Relaxed structures: CuInSnS4

In CuInSnS4, one In atom in 4 was replaced by Si, Zn or Cd. All runs used one cell of 28 atoms, in which the atoms and the lattice relaxed.

Si substituting for In in CuInSnS4 (Imma), 1 in 4, relaxed in r2SCAN (VASP):
{"group": "P2/m", "cell": {"a": 7.387, "b": 7.379, "c": 10.444, "beta": 90.21}, "sites": [["Cu", "2m", 0.2486, 0, 0.6285], ["Cu", "2n", 0.2416, 0.5, 0.8848], ["In", "1d", 0.5, 0, 0], ["In", "1f", 0, 0.5, 0.5], ["In", "1h", 0.5, 0.5, 0.5], ["S", "2m", 0.0058, 0, 0.7712], ["S", "2m", 0.4938, 0, 0.2478], ["S", "2n", 0.0026, 0.5, 0.2497], ["S", "2n", 0.4959, 0.5, 0.2419], ["S", "4o", 0.2276, 0.2297, 0.0005], ["S", "4o", 0.2488, 0.251, 0.4948], ["Si", "1a", 0, 0, 0], ["Sn", "4o", 0.2469, 0.2501, 0.2484]]}

Si substituting for In in CuInSnS4 (Imma), 1 in 4, relaxed in PBEsol (GPAW):
{"group": "P2/m", "cell": {"a": 7.352, "b": 7.335, "c": 10.355, "beta": 90.13}, "sites": [["Cu", "2m", 0.2477, 0, 0.6291], ["Cu", "2n", 0.242, 0.5, 0.8845], ["In", "1d", 0.5, 0, 0], ["In", "1f", 0, 0.5, 0.5], ["In", "1h", 0.5, 0.5, 0.5], ["S", "2m", 0.0065, 0, 0.7704], ["S", "2m", 0.495, 0, 0.2484], ["S", "2n", 0.0021, 0.5, 0.2492], ["S", "2n", 0.4976, 0.5, 0.2414], ["S", "4o", 0.2278, 0.2302, 0.9991], ["S", "4o", 0.2487, 0.2506, 0.4962], ["Si", "1a", 0, 0, 0], ["Sn", "4o", 0.2473, 0.25, 0.2483]]}

Zn substituting for In in CuInSnS4 (Imma), 1 in 4, relaxed in r2SCAN (VASP):
{"group": "P2/m", "cell": {"a": 7.334, "b": 7.439, "c": 10.481, "beta": 90.39}, "sites": [["Cu", "2m", 0.2451, 0, 0.6184], ["Cu", "2n", 0.2558, 0.5, 0.8881], ["In", "1d", 0.5, 0, 0], ["In", "1f", 0, 0.5, 0.5], ["In", "1h", 0.5, 0.5, 0.5], ["S", "2m", 0.0004, 0, 0.2437], ["S", "2m", 0.4943, 0, 0.2516], ["S", "2n", 0.0002, 0.5, 0.7518], ["S", "2n", 0.4921, 0.5, 0.2473], ["S", "4o", 0.242, 0.2393, 0.0043], ["S", "4o", 0.2495, 0.2536, 0.4917], ["Sn", "4o", 0.2443, 0.2478, 0.2458], ["Zn", "1a", 0, 0, 0]]}

Zn substituting for In in CuInSnS4 (Imma), 1 in 4, relaxed in PBEsol (GPAW):
{"group": "P2/m", "cell": {"a": 7.277, "b": 7.4, "c": 10.412, "beta": 90.4}, "sites": [["Cu", "2m", 0.2456, 0, 0.6185], ["Cu", "2n", 0.2554, 0.5, 0.8881], ["In", "1d", 0.5, 0, 0], ["In", "1f", 0, 0.5, 0.5], ["In", "1h", 0.5, 0.5, 0.5], ["S", "2m", 0.002, 0, 0.7573], ["S", "2m", 0.4958, 0, 0.2519], ["S", "2n", 0.0022, 0.5, 0.7521], ["S", "2n", 0.4936, 0.5, 0.2468], ["S", "4o", 0.2407, 0.239, 0.003], ["S", "4o", 0.2494, 0.2528, 0.4926], ["Sn", "4o", 0.2441, 0.248, 0.2457], ["Zn", "1a", 0, 0, 0]]}

Cd substituting for In in CuInSnS4 (Imma), 1 in 4, relaxed in r2SCAN (VASP):
{"group": "P2/m", "cell": {"a": 7.387, "b": 7.482, "c": 10.548, "beta": 90.0}, "sites": [["Cd", "1a", 0, 0, 0], ["Cu", "2m", 0.2483, 0, 0.3856], ["Cu", "2n", 0.2558, 0.5, 0.1146], ["In", "1d", 0.5, 0, 0], ["In", "1f", 0, 0.5, 0.5], ["In", "1h", 0.5, 0.5, 0.5], ["S", "2m", 0.0063, 0, 0.745], ["S", "2m", 0.4957, 0, 0.7483], ["S", "2n", 0.0026, 0.5, 0.7513], ["S", "2n", 0.4935, 0.5, 0.7498], ["S", "4o", 0.2503, 0.2557, 0.5075], ["S", "4o", 0.2538, 0.2474, 0.9926], ["Sn", "4o", 0.2477, 0.2482, 0.7512]]}

Cd substituting for In in CuInSnS4 (Imma), 1 in 4, relaxed in PBEsol (GPAW):
{"group": "P2/m", "cell": {"a": 7.316, "b": 7.439, "c": 10.48, "beta": 90.09}, "sites": [["Cd", "1a", 0, 0, 0], ["Cu", "2m", 0.2482, 0, 0.6152], ["Cu", "2n", 0.2543, 0.5, 0.8844], ["In", "1d", 0.5, 0, 0], ["In", "1f", 0, 0.5, 0.5], ["In", "1h", 0.5, 0.5, 0.5], ["S", "2m", 0.0038, 0, 0.2537], ["S", "2m", 0.4977, 0, 0.2518], ["S", "2n", 0.0007, 0.5, 0.2484], ["S", "2n", 0.4951, 0.5, 0.2497], ["S", "4o", 0.2502, 0.2546, 0.4934], ["S", "4o", 0.2526, 0.2472, 0.0058], ["Sn", "4o", 0.2478, 0.2483, 0.2487]]}
